Relaxed structures: W3MoC4

Films of W3MoC4 with (100) faces were cut to different thicknesses. Each has the bulk's composition, and bare surfaces. Indices refer to the conventional cell of the ordered crystal (Imm2). On the hexagonal axes of the simpler crystal in which Mo and W aren't told apart, (100) is of the type {11-20}. The in-plane lattice was held at the bulk's, and all atoms relaxed.

W3MoC4 (Imm2), relaxed in r2SCAN:
{"group": "Imm2", "cell": {"a": 2.914, "b": 11.325, "c": 5.041}, "sites": [["C", "4d", 0, 0.125, 0.6678], ["C", "4d", 0, 0.375, 0.6654], ["Mo", "2b", 0, 0.5, 0.0009], ["W", "2a", 0, 0, 0.9992], ["W", "4d", 0, 0.2504, 0.0001]]}

The (100) surface of W3MoC4 (Imm2), 4.3 Å film, relaxed in r2SCAN:
24
Lattice="5.0413 0 0 0 11.3251 0 0 0 15.8972" pbc="T T F"
Mo 2.612 0 6.589
C 4.094 1.411 6.647
W 2.637 2.831 6.606
C 4.107 4.247 6.634
W 2.638 5.663 6.608
C 4.107 7.079 6.634
W 2.637 8.494 6.606
C 4.094 9.915 6.647
W 0.002 0 7.949
C 1.641 1.419 7.949
W 0.011 2.836 7.949
C 1.66 4.245 7.949
Mo 0.017 5.663 7.949
C 1.66 7.08 7.949
W 0.011 8.489 7.949
C 1.641 9.906 7.949
Mo 2.612 0 9.309
C 4.094 1.411 9.25
W 2.637 2.831 9.291
C 4.107 4.247 9.264
W 2.638 5.663 9.289
C 4.107 7.079 9.264
W 2.637 8.494 9.291
C 4.094 9.915 9.25

The (100) surface of W3MoC4 (Imm2), 4.3 Å film, relaxed in PBEsol:
24
Lattice="5.0151 0 0 0 11.2874 0 0 0 15.8972" pbc="T T F"
Mo 2.596 0 6.595
W 2.617 2.822 6.609
C 4.085 4.234 6.642
W 2.616 5.644 6.61
C 4.085 7.053 6.642
W 2.617 8.466 6.609
C 4.073 1.406 6.654
C 4.073 9.881 6.654
W 0.006 0 7.949
C 1.646 1.41 7.949
W 0.014 2.825 7.949
C 1.658 4.233 7.949
Mo 0.015 5.644 7.949
C 1.658 7.055 7.949
W 0.014 8.462 7.949
C 1.646 9.877 7.949
C 4.073 1.406 9.243
C 4.073 9.881 9.243
Mo 2.596 0 9.302
W 2.617 2.822 9.289
C 4.085 4.234 9.255
W 2.616 5.644 9.287
C 4.085 7.053 9.255
W 2.617 8.466 9.289

The (100) surface of W3MoC4 (Imm2), 5.8 Å film, relaxed in r2SCAN:
32
Lattice="5.0413 0 0 0 11.3251 0 0 0 17.3458" pbc="T T F"
Mo 2.629 0 6.584
C 4.088 1.417 6.647
W 2.64 2.838 6.613
W 2.638 5.663 6.621
W 2.64 8.487 6.613
C 4.088 9.908 6.647
C 4.098 4.251 6.652
C 4.098 7.074 6.652
W 0.007 0 7.929
C 1.66 1.417 7.908
W 0.007 2.836 7.935
C 1.673 4.247 7.933
C 1.673 7.078 7.933
W 0.007 8.489 7.935
C 1.66 9.908 7.908
Mo 0.002 5.663 7.951
Mo 2.523 0 9.394
C 4.194 1.416 9.413
W 2.527 2.827 9.411
C 4.181 4.245 9.438
W 2.528 5.663 9.416
C 4.181 7.08 9.438
W 2.527 8.498 9.411
C 4.194 9.909 9.413
W 0.118 0 10.725
C 1.578 1.412 10.694
W 0.119 2.824 10.733
C 1.567 4.245 10.699
C 1.567 7.08 10.699
W 0.119 8.501 10.733
C 1.578 9.913 10.694
Mo 0.108 5.663 10.762

The (100) surface of W3MoC4 (Imm2), 5.8 Å film, relaxed in PBEsol:
32
Lattice="5.0151 0 0 0 11.2874 0 0 0 17.3458" pbc="T T F"
Mo 2.608 0 6.597
W 2.618 2.827 6.618
W 2.617 5.644 6.625
W 2.618 8.461 6.618
C 4.065 1.411 6.657
C 4.077 4.237 6.659
C 4.077 7.05 6.659
C 4.065 9.877 6.657
W 0.009 0 7.935
C 1.661 1.41 7.924
W 0.009 2.825 7.936
C 1.67 4.234 7.943
C 1.67 7.054 7.943
W 0.009 8.462 7.936
C 1.661 9.877 7.924
Mo 0.004 5.644 7.951
Mo 2.512 0 9.395
C 4.177 1.41 9.403
W 2.516 2.818 9.41
C 4.168 4.233 9.421
W 2.516 5.644 9.411
C 4.168 7.054 9.421
W 2.516 8.469 9.41
C 4.177 9.878 9.403
W 0.109 0 10.721
C 1.569 1.407 10.687
W 0.11 2.817 10.728
C 1.557 4.233 10.689
Mo 0.1 5.644 10.749
C 1.557 7.055 10.689
W 0.11 8.47 10.728
C 1.569 9.881 10.687

The (100) surface of W3MoC4 (Imm2), 7.2 Å film, relaxed in r2SCAN:
40
Lattice="5.0413 0 0 0 11.3251 0 0 0 18.7944" pbc="T T F"
Mo 2.613 0 6.578
W 2.628 2.835 6.598
C 4.092 4.247 6.642
W 2.629 5.663 6.601
C 4.092 7.078 6.642
W 2.628 8.49 6.598
C 4.08 1.412 6.651
C 4.08 9.913 6.651
W 0.008 0 7.948
C 1.662 1.415 7.924
W 0.01 2.835 7.94
C 1.68 4.246 7.931
Mo 0.012 5.663 7.943
C 1.68 7.079 7.931
W 0.01 8.49 7.94
C 1.662 9.91 7.924
Mo 2.519 0 9.397
C 4.215 1.419 9.397
W 2.53 2.826 9.397
C 4.213 4.243 9.397
W 2.538 5.663 9.397
C 4.213 7.082 9.397
W 2.53 8.499 9.397
C 4.215 9.906 9.397
W 0.008 0 10.846
C 1.662 1.415 10.871
W 0.01 2.835 10.855
C 1.68 4.246 10.863
Mo 0.012 5.663 10.851
C 1.68 7.079 10.863
W 0.01 8.49 10.855
C 1.662 9.91 10.871
C 4.08 1.412 12.143
C 4.08 9.913 12.143
Mo 2.613 0 12.217
W 2.628 2.835 12.196
C 4.092 4.247 12.153
W 2.629 5.663 12.194
C 4.092 7.078 12.153
W 2.628 8.49 12.196

The (100) surface of W3MoC4 (Imm2), 7.2 Å film, relaxed in PBEsol:
40
Lattice="5.0151 0 0 0 11.2874 0 0 0 18.7944" pbc="T T F"
Mo 2.595 0 6.592
W 2.608 2.824 6.608
W 2.607 5.644 6.609
W 2.608 8.463 6.608
C 4.057 1.406 6.666
C 4.07 4.235 6.656
C 4.07 7.053 6.656
C 4.057 9.881 6.666
C 1.66 1.409 7.937
W 0.01 2.825 7.945
C 1.673 4.233 7.942
Mo 0.01 5.644 7.949
C 1.673 7.054 7.942
W 0.01 8.462 7.945
C 1.66 9.878 7.937
W 0.009 0 7.953
Mo 2.511 0 9.397
C 4.196 1.414 9.397
W 2.52 2.817 9.397
C 4.194 4.231 9.397
W 2.526 5.644 9.397
C 4.194 7.056 9.397
W 2.52 8.47 9.397
C 4.196 9.874 9.397
W 0.009 0 10.841
W 0.01 2.825 10.85
Mo 0.01 5.644 10.845
W 0.01 8.462 10.85
C 1.66 1.409 10.858
C 1.673 4.233 10.852
C 1.673 7.054 10.852
C 1.66 9.878 10.858
C 4.057 1.406 12.129
C 4.07 4.235 12.139
C 4.07 7.053 12.139
C 4.057 9.881 12.129
Mo 2.595 0 12.202
W 2.608 2.824 12.187
W 2.607 5.644 12.185
W 2.608 8.463 12.187
